Relaxed structures: RuAg

Hydrostatic pressure was applied to RuAg. The atoms and the lattice relaxed at each pressure.

RuAg (Cmmm), at 3 GPa, spin-polarized, relaxed in PBEsol (VASP):
{"group": "Cmmm", "cell": {"a": 2.746, "b": 4.54, "c": 4.778}, "sites": [["Ag", "2c", 0, 0.5, 0.5], ["Ru", "2a", 0, 0, 0]]}

RuAg (Cmmm), at 6 GPa, spin-polarized, relaxed in PBEsol (VASP):
{"group": "Cmmm", "cell": {"a": 2.738, "b": 4.518, "c": 4.747}, "sites": [["Ag", "2c", 0, 0.5, 0.5], ["Ru", "2a", 0, 0, 0]]}

RuAg (Cmmm), at 9 GPa, spin-polarized, relaxed in PBEsol (VASP):
{"group": "Cmmm", "cell": {"a": 2.731, "b": 4.498, "c": 4.719}, "sites": [["Ag", "2c", 0, 0.5, 0.5], ["Ru", "2a", 0, 0, 0]]}
